Orthorhombic RuNiAg2Al6 from first principles

The starting structure is that of Ru2Al3 (I4/mmm), with 1/2 of the Ru replaced by Ag and 1/4 of the Ru replaced by Ni in one ordered arrangement.

Method
r2SCAN: meta-GGA DFT (our DFT code), gave the structure
PET-OMat-S: machine-learned potential, relaxed for itself
HISS: hybrid DFT (our DFT code), at the r2SCAN geometry

Computing times, on virtual CPUs of a shared AMD EPYC server
Method | k-points | One run
r2SCAN (our DFT code) | 7×7×7 | 79 s on 1 CPU
r2SCAN (VASP) | 7×7×7 | not given
r2SCAN (our DFT code, second run) | 7×7×7 | 57 s on 1 CPU
HSE06 (our DFT code) | 7×7×7 | 50 s on 8 CPUs
HISS (our DFT code) | 7×7×7 | 61 s on 8 CPUs
PET-OMat-S | n/a | under 1 s on 1 CPU
One run is the wall time to compute the 10-atom cell from scratch, at fixed geometry with those k-points, plus any analysis of its bands, orbitals and charges, which differs between methods.

A machine-learned potential finds that this structure, once disturbed, distorts and gains at least 25 meV per atom. The properties listed below are for a state with no moment on Ni. HISS tends to make a metal's bands too wide and its moments too large, so a GGA is often nearer to measurement. HISS is a doubly range-separated hybrid on PBE, with exact exchange only at middle range. The density of states is a broadened average over interpolated bands, and can be 20% or more from the value at the Fermi level itself.

Structure
The crystal is orthorhombic (Amm2). Its primitive cell in POSCAR format:
RuNiAg2Al6
1.0
4.4925 0 0
0 2.2396 7.2264
0 -2.2396 7.2264
Al Ni Ru Ag
6 1 1 2
Direct
0 0.0013 0.0013
0 0.1994 0.1994
0 0.8073 0.8073
0.5 0.4977 0.4977
0.5 0.6893 0.6893
0.5 0.3002 0.3002
0.5 0.1141 0.1141
0 0.3904 0.3904
0 0.598 0.598
0.5 0.9024 0.9024

Stability
At 0 K, PET-OMat-S finds it unstable, with imaginary vibration at the zone centre (down to 73i cm⁻¹).

Properties
Property | r2SCAN | PET-OMat-S | HISS
Formation energy (eV/atom) | −0.244 | −0.234 | n/a
Volume per atom (Å³) | 14.54 | 14.92 | n/a
Density of states at E_F (states/eV per atom) | 0.33 | n/a | 0.26

It has no band gap in r2SCAN. It has none in HSE06 or HISS either.